Crystal record: VSn2SSe5 (Cm)

The starting structure is that of SnSe2 (P-3m1), with 1/6 of the Se replaced by S and 1/3 of the Sn replaced by V in one ordered arrangement.

Method
We optimised the atoms and lattice with plane-wave PBE+D3(BJ) in VASP, keeping the symmetry. For comparison we relaxed it with r2SCAN+rVV10 (VASP).

Computing times, on virtual CPUs of a shared server
Method | k-points | One run
PBE+D3(BJ) (VASP) | 6×6×6 | 1.8 min on 4 CPUs
r2SCAN+rVV10 (VASP) | 6×6×6 | 2 min on 16 CPUs
One run is the wall time to compute the 9-atom cell from scratch, at fixed geometry with those k-points, plus any analysis of its bands, orbitals and charges, which differs between methods.

The density of states is a broadened average over interpolated bands, and can be 20% or more from the value at the Fermi level itself. The formation energy's elemental references include the S8 molecule. The k-mesh alone can make changes of about 3% in the density of states, so its trend here is hardly resolved.

Properties
Property | Method and value
Formation energy (eV/atom) | PBE+D3(BJ) gives −0.445, r2SCAN+rVV10 gives −0.538
Volume per atom (Å³) | PBE+D3(BJ) gives 23.56, r2SCAN+rVV10 gives 24.37
Density of states at E_F (states/eV per atom) | PBE+D3(BJ) gives 0.31, r2SCAN+rVV10 gives 0.28

It has no band gap in PBE+D3(BJ), and the states at the Fermi level are mainly V d and Se p.

Structure
The crystal is monoclinic (Cm). Its primitive cell in fractional coordinates:
a, b, c = 6.52, 6.52, 5.773 Å; α, β, γ = 90.27°, 90.27°, 120.2°
S 0.6943 0.6943 0.2419
V 0.9886 0.9886 0.0522
Se 0.7023 0.998 0.7385
Se 0.3147 0.0025 0.265
Se 0.2966 0.2966 0.7431
Se 0.0025 0.3147 0.265
Se 0.998 0.7023 0.7385
Sn 0.6686 0.3344 0.9779
Sn 0.3344 0.6686 0.9779